Computed properties of CoPt2Ni9 (P4/mmm)

This crystal was built from FePt2Ni9 (P4/mmm; itself made from PtNi3 by substitution) by replacing Fe by Co.

Structure relaxed by PBE in the program VASP. Relaxed separately: the machine-learned potential PET-OMat-S.

Computing times, on virtual CPUs of a shared server
Method | k-points | One run
PBE (VASP) | 8×8×3 | 2.7 min on 8 CPUs
PET-OMat-S | n/a | under 1 s on 1 CPU
One run is the wall time to compute the 12-atom cell from scratch, at fixed geometry with those k-points, plus any analysis of its bands, orbitals and charges, which differs between methods.

The density of states is a broadened average over interpolated bands, and can be 20% or more from the value at the Fermi level itself. The spins were started parallel, and another order may lie lower.

Tetragonal, P4/mmm (No. 123), with a = 3.619 Å, c = 10.795 Å
Co 1a (0, 0, 0)
Ni 4i (0, 1/2, 0.1565), 1c (1/2, 1/2, 0), 2e (0, 1/2, 1/2), 2h (1/2, 1/2, 0.3268)
Pt 2g (0, 0, 0.3299)

Formation energy (eV/atom): PBE gives −0.042, PET-OMat-S gives −0.043
Spin moment per atom (μB): PBE gives 0.71
Volume per atom (Å³): PBE gives 11.78, PET-OMat-S gives 11.68
Bulk modulus (GPa): PET-OMat-S gives 203
Density of states within 0.4 eV of E_F (states/eV per atom): PBE gives 1.47

It has no band gap in PBE, and the states at the Fermi level are mainly Ni d.

At 0 K, PET-OMat-S finds no imaginary vibration in a supercell of 48 atoms.